Crystal record: W4AlCN4 (P3m1)

This crystal was built from W4MoCN4 (P3m1; itself made from WN by substitution) by replacing Mo by Al.

How was it computed?
Structure relaxed by r2SCAN in the program VASP. Relaxed separately: PBE (VASP) and the machine-learned potential PET-MAD-S 1.6.

Computing times, on virtual CPUs of a shared server
Method | k-points | One run
r2SCAN (VASP) | 13×13×2 | 3.4 min on 2 CPUs
PBE (VASP) | 13×13×2 | 3.3 min on 1 CPU
SCAN (VASP) | 13×13×2 | 6.9 min on 1 CPU
PET-MAD-S 1.6 | n/a | under 1 s on 1 CPU
One run is the wall time to compute the 10-atom cell from scratch, at fixed geometry with those k-points, plus any analysis of its bands, orbitals and charges, which differs between methods.

A machine-learned potential finds that this structure, once disturbed, distorts and gains at least 53 meV per atom. The density of states is a broadened average over interpolated bands, and can be 20% or more from the value at the Fermi level itself. The formation energy's elemental references include diamond-cubic C.

Where are the atoms?
The crystal is trigonal (P3m1). Its primitive cell in extended XYZ format, in Å:
10
Lattice="1.4361 0 2.4874 1.4361 0 -2.4874 0 14.1641 0" pbc="T T T"
C 0 14.133 0
N 0 2.795 0
N 0 5.652 0
N 0 8.552 0
N 0 11.355 0
Al 1.436 12.807 -0.829
W 1.436 1.332 -0.829
W 1.436 4.216 -0.829
W 1.436 7.095 -0.829
W 1.436 9.964 -0.829

What does the calculation predict?
Property | r2SCAN | PBE | PET-MAD-S 1.6
Formation energy (eV/atom) | −0.218 | −0.137 | −0.251
Volume per atom (Å³) | 10.12 | 10.27 | 10.02
Density of states at E_F (states/eV per atom) | 0.43 | 0.47 | n/a

It has no band gap in r2SCAN, and the states at the Fermi level are mainly W d.

What is known of its stability?
At 0 K, PET-MAD-S 1.6 finds it unstable, with imaginary vibration at the zone centre (down to 25i cm⁻¹).